Relaxed structures: CaMg2LaAg4

One point defect at a time was put into CaMg2LaAg4: Ca vacancy; La vacancy. The perfect cell has 32 atoms. Its lattice was held, and the atoms relaxed.

A neutral Ca vacancy in CaMg2LaAg4 (R-3m), 32-atom cell, relaxed in r2SCAN:
{"group": "R3m", "cell": {"a": 10.174, "c": 24.333}, "sites": [["Ag", "3a", 0, 0, 0.0783], ["Ag", "3a", 0, 0, 0.3737], ["Ag", "3a", 0, 0, 0.6295], ["Ag", "3a", 0, 0, 0.8777], ["Ag", "9b", 0.102, 0.204, 0.9734], ["Ag", "9b", 0.1703, 0.3406, 0.4576], ["Ag", "9b", 0.1705, 0.341, 0.2094], ["Ag", "9b", 0.1716, 0.3432, 0.7055], ["Ca", "9b", 0.0075, 0.5037, 0.9985], ["La", "3a", 0, 0, 0.4989], ["La", "9b", 0.1733, 0.3467, 0.8369], ["Mg", "3a", 0, 0, 0.2533], ["Mg", "3a", 0, 0, 0.751], ["Mg", "9b", 0.0059, 0.5029, 0.2505], ["Mg", "9b", 0.1686, 0.3372, 0.0823]]}

A neutral Ca vacancy in CaMg2LaAg4 (R-3m), 32-atom cell, relaxed in PBEsol:
{"group": "R3m", "cell": {"a": 10.048, "c": 24.096}, "sites": [["Ag", "3a", 0, 0, 0.0781], ["Ag", "3a", 0, 0, 0.3744], ["Ag", "3a", 0, 0, 0.6291], ["Ag", "3a", 0, 0, 0.8767], ["Ag", "9b", 0.1011, 0.2022, 0.9736], ["Ag", "9b", 0.1705, 0.3409, 0.4576], ["Ag", "9b", 0.1707, 0.3414, 0.706], ["Ag", "9b", 0.171, 0.342, 0.2089], ["Ca", "9b", 0.0084, 0.5042, 0.9981], ["La", "3a", 0, 0, 0.4989], ["La", "9b", 0.1734, 0.3469, 0.8369], ["Mg", "3a", 0, 0, 0.2528], ["Mg", "3a", 0, 0, 0.7508], ["Mg", "9b", 0.0056, 0.5028, 0.2501], ["Mg", "9b", 0.1686, 0.3371, 0.0827]]}

A neutral La vacancy in CaMg2LaAg4 (R-3m), 32-atom cell, relaxed in r2SCAN:
{"group": "R-3m", "cell": {"a": 10.174, "c": 24.333}, "sites": [["Ag", "6c", 0, 0, 0.1117], ["Ag", "6c", 0, 0, 0.3774], ["Ag", "18h", 0.0055, 0.5027, 0.129], ["Ag", "18h", 0.0716, 0.5358, 0.6318], ["Ca", "3b", 0, 0, 0.5], ["Ca", "9d", 0, 0.5, 0.5], ["La", "9e", 0, 0.5, 0], ["Mg", "6c", 0, 0, 0.244], ["Mg", "18h", 0.0031, 0.5015, 0.2485]]}

A neutral La vacancy in CaMg2LaAg4 (R-3m), 32-atom cell, relaxed in PBEsol:
{"group": "R-3m", "cell": {"a": 10.048, "c": 24.096}, "sites": [["Ag", "6c", 0, 0, 0.1109], ["Ag", "6c", 0, 0, 0.3772], ["Ag", "18h", 0.0058, 0.5029, 0.1286], ["Ag", "18h", 0.0683, 0.5341, 0.6318], ["Ca", "3b", 0, 0, 0.5], ["Ca", "9d", 0, 0.5, 0.5], ["La", "9e", 0, 0.5, 0], ["Mg", "6c", 0, 0, 0.2455], ["Mg", "18h", 0.0033, 0.5016, 0.2487]]}
